Relaxed structures: In3GaP2As2

In In3GaP2As2, one In atom in 12 (site 2 of 3) was replaced by Cd or Pb. All runs used one cell of 32 atoms, in which the atoms and the lattice relaxed.

In3GaP2As2 (P1), relaxed in PBE (VASP):
32
Lattice="-7.0149 -6.3018 -0.0137 -5.754 2.0985 -7.2128 1.2621 -8.4058 -7.2053" pbc="T T T"
In -8.278 -10.508 -12.657
P -5.725 -6.305 -12.278
In -5.166 -8.407 -10.827
In -5.166 -4.205 -10.826
As -9.56 -10.505 -10.372
As -2.544 -8.405 -10.36
As -9.56 -6.304 -10.371
In -8.859 -8.406 -8.963
In -1.844 -6.305 -8.951
In -8.86 -4.204 -8.961
P -6.329 -12.608 -8.45
P -6.329 -8.407 -8.449
P -6.329 -4.205 -8.447
Ga -5.812 -10.509 -7.217
Ga 1.203 -8.409 -7.205
Ga -5.812 -6.308 -7.216
Ga -5.812 -2.106 -7.214
As -3.351 -10.505 -6.795
As -3.351 -6.303 -6.793
As -10.366 -4.202 -6.804
As -3.351 -2.102 -6.792
In -9.54 -6.304 -5.453
In -2.524 -8.405 -5.443
In -2.525 -4.204 -5.441
P -6.986 -10.504 -5.078
P -6.987 -6.303 -5.076
P -6.987 -2.101 -5.074
In -6.427 -8.404 -3.625
In -6.427 -4.202 -3.624
As -3.806 -4.201 -3.156
In -3.106 -2.101 -1.747
P -0.575 -2.102 -1.233

Cd substituting for In (site 2 of 3) in In3GaP2As2 (P1), 1 in 12, relaxed in PBE (VASP):
32
Lattice="-7.0622 -6.3034 0.0099 -5.78 2.1118 -7.1899 1.227 -8.3326 -7.1129" pbc="T T T"
In -8.356 -10.416 -12.528
P -5.796 -6.235 -12.176
In -5.251 -8.337 -10.721
In -5.204 -4.136 -10.747
As -2.623 -8.331 -10.255
As -9.621 -6.245 -10.286
As -9.648 -10.454 -10.247
In -8.92 -4.121 -8.896
In -8.957 -8.331 -8.846
In -1.892 -6.232 -8.827
P -6.417 -8.365 -8.357
P -6.388 -4.164 -8.385
P -6.42 -12.544 -8.33
Ga -5.877 -6.273 -7.152
Ga -5.842 -2.066 -7.181
Ga -5.87 -10.456 -7.105
Ga 1.157 -8.339 -7.117
As -3.398 -10.452 -6.723
As -3.432 -6.239 -6.7
As -10.446 -4.192 -6.747
As -3.407 -2.119 -6.717
In -2.566 -8.327 -5.387
In -9.612 -6.297 -5.418
Cd -2.45 -4.159 -5.389
P -7.008 -10.469 -4.988
P -7.061 -6.282 -5.022
P -7.033 -2.097 -5.047
In -6.458 -8.38 -3.582
In -6.468 -4.193 -3.581
As -3.851 -4.2 -3.171
In -3.115 -2.108 -1.767
P -0.591 -2.089 -1.234

Pb substituting for In (site 2 of 3) in In3GaP2As2 (P1), 1 in 12, relaxed in PBE (VASP):
32
Lattice="-7.0394 -6.3403 -0.0069 -5.7813 2.1271 -7.2352 1.2734 -8.4569 -7.2133" pbc="T T T"
In -8.312 -10.558 -12.688
P -5.744 -6.333 -12.3
In -5.193 -8.447 -10.85
In -5.166 -4.241 -10.838
As -9.581 -10.574 -10.386
As -2.564 -8.448 -10.379
As -9.584 -6.324 -10.382
In -8.884 -8.454 -9.009
In -1.833 -6.341 -8.986
In -8.884 -4.233 -8.961
P -6.357 -8.462 -8.464
P -6.348 -4.217 -8.464
P -6.346 -12.685 -8.448
Ga -5.807 -10.569 -7.243
Ga 1.212 -8.458 -7.215
Ga -5.87 -6.341 -7.24
Ga -5.874 -2.096 -7.242
As -3.397 -2.025 -6.861
As -3.344 -10.569 -6.798
As -3.392 -6.419 -6.85
As -10.41 -4.213 -6.811
In -9.577 -6.308 -5.451
Pb -2.535 -4.218 -5.457
In -2.522 -8.472 -5.434
P -7.014 -6.338 -5.079
P -7.023 -2.103 -5.084
P -6.883 -10.571 -5.05
In -6.428 -8.43 -3.611
In -6.488 -4.217 -3.635
As -3.871 -4.228 -3.072
In -3.111 -2.078 -1.746
P -0.578 -2.105 -1.238
